Relaxed structures: ZrPtS2Se2

In ZrPtS2Se2, every Zr atom was replaced by Ti, Nb or Hf. Each began in the structure of ZrPtS2Se2, and the atoms and the lattice relaxed within its symmetry.

TiPtS2Se2 (P3m1), relaxed in PBE+D3(BJ) (GPAW):
{"group": "P3m1", "cell": {"a": 3.553, "c": 10.973}, "sites": [["Pt", "1c", "2/3", "1/3", 0.6254], ["S", "1b", "1/3", "2/3", 0.001], ["S", "1c", "2/3", "1/3", 0.2484], ["Se", "1a", 0, 0, 0.7535], ["Se", "1b", "1/3", "2/3", 0.4964], ["Ti", "1a", 0, 0, 0.1252]]}

NbPtS2Se2 (P3m1), relaxed in PBE+D3(BJ) (GPAW) (doubtful):
{"group": "P3m1", "cell": {"a": 3.512, "c": 11.342}, "sites": [["Nb", "1a", 0, 0, 0.126], ["Pt", "1c", "2/3", "1/3", 0.6242], ["S", "1b", "1/3", "2/3", 0.9962], ["S", "1c", "2/3", "1/3", 0.2559], ["Se", "1a", 0, 0, 0.7508], ["Se", "1b", "1/3", "2/3", 0.4971]]}

HfPtS2Se2 (P3m1), relaxed in PBE+D3(BJ) (GPAW):
{"group": "P3m1", "cell": {"a": 3.661, "c": 11.347}, "sites": [["Hf", "1a", 0, 0, 0.1253], ["Pt", "1c", "2/3", "1/3", 0.625], ["S", "1b", "1/3", "2/3", 0.9988], ["S", "1c", "2/3", "1/3", 0.2516], ["Se", "1a", 0, 0, 0.7431], ["Se", "1b", "1/3", "2/3", 0.5062]]}

TiPtS2Se2 (P3m1), held on the lattice of ZrPtS2Se2, relaxed in PBE+D3(BJ) (GPAW):
{"group": "P3m1", "cell": {"a": 3.674, "c": 11.212}, "sites": [["Pt", "1c", "2/3", "1/3", 0.6253], ["S", "1b", "1/3", "2/3", 0.0083], ["S", "1c", "2/3", "1/3", 0.2413], ["Se", "1a", 0, 0, 0.7451], ["Se", "1b", "1/3", "2/3", 0.505], ["Ti", "1a", 0, 0, 0.1251]]}
